Computed properties of Ba2AlAsO6 (Fm-3m)

This crystal was built from Ba2ScBiO6 (Fm-3m) by replacing Sc by Al, then replacing Bi by As.

How was it computed?
Structure relaxed by HSE06 in our DFT code. Also run on that structure: G0W0@HSE06 (VASP). Relaxed separately: r2SCAN (our DFT code).

Computing times, on virtual CPUs of a shared AMD EPYC server
Method | k-points | One run
HSE06 (our DFT code) | 6×6×6 | 47 s on 2 CPUs
r2SCAN (our DFT code) | 6×6×6 | 20 s on 1 CPU
TASK (VASP) | 6×6×6 | not given
rSCAN (VASP) | 6×6×6 | not given
HSEsol (our DFT code) | 3×3×3 | 23 s on 1 CPU
G0W0@HSE06 (VASP) | 3×3×3 | not given
QSGW (VASP) | 2×2×2 | not given
RPA@r2SCAN (VASP) | n/a | not given
G0W0+BSE (VASP) | 5×5×5 | not given
One run is the wall time to compute the 10-atom cell from scratch, at fixed geometry with those k-points, plus any analysis of its bands, orbitals and charges, which differs between methods. Semilocal runs correct the energies, forces and stresses of HSEsol (our DFT code) for a coarse k-mesh, and a single run's time leaves them out. The time of a method with +BSE in its name includes its semilocal bands and screening, but not the run whose gap it borrows. The RPA's time for a cell covers about twenty starts of its program, on the primitive cell and several k-meshes, which count as one run.

The G0W0@HSE06 gap is rough, as its basis and k-mesh aren't fully converged.

Where are the atoms?
The crystal is cubic (Fm-3m). Its primitive cell in JSON:
{"lattice_angstrom": [[0.0, 3.8792, 3.8792], [3.8792, 0.0, 3.8792], [3.8792, 3.8792, 0.0]], "species": ["O", "O", "O", "O", "O", "O", "Al", "Ba", "Ba", "As"], "fractional": [[0.7576, 0.2424, 0.2424], [0.2424, 0.7576, 0.7576], [0.2424, 0.7576, 0.2424], [0.7576, 0.2424, 0.7576], [0.2424, 0.2424, 0.7576], [0.7576, 0.7576, 0.2424], [0.5, 0.5, 0.5], [0.25, 0.25, 0.25], [0.75, 0.75, 0.75], [0.0, 0.0, 0.0]]}

What does the calculation predict?
Property | HSE06 | G0W0@HSE06 | r2SCAN
Band gap (eV) | 2.42 | 3.26 | 1.20
Formation energy (eV/atom) | −2.356 | n/a | −2.526
Volume per atom (Å³) | 11.67 | n/a | 11.81
Harmonic-mean electron mass (m_e) | n/a | n/a | 0.217

In HSE06 the gap is direct. QSGW tends to overestimate gaps. The self-consistent QSGW in the program VASP gives a band gap of 3.67 eV. Excitons were added by the Bethe-Salpeter equation (G0W0+BSE, in VASP), on r2SCAN bands moved rigidly to the gap of G0W0@HSE06. The equation's k-mesh and limited bands can put its refractive index 5% off, or 10% near the absorption edge. Too narrow a borrowed gap puts the excitons too low by as much, and an index too high. In G0W0+BSE, the mean refractive index at 589 nm is 2.12.

What is known of its stability?
At 0 K, HSE06 finds no imaginary vibration at the zone centre, though the machine-learned potential SevenNet-0 finds it unstable, with imaginary vibration in a supercell of 80 atoms (down to 62i cm⁻¹). The RPA's numerical error is about 5 meV per atom in a crystal with a clear gap and 15 in one without, or at times three times that, so it doesn't resolve smaller differences. In RPA@r2SCAN (VASP), at the HSE06 geometry, this crystal's formation energy from the elements is −2.640 eV/atom.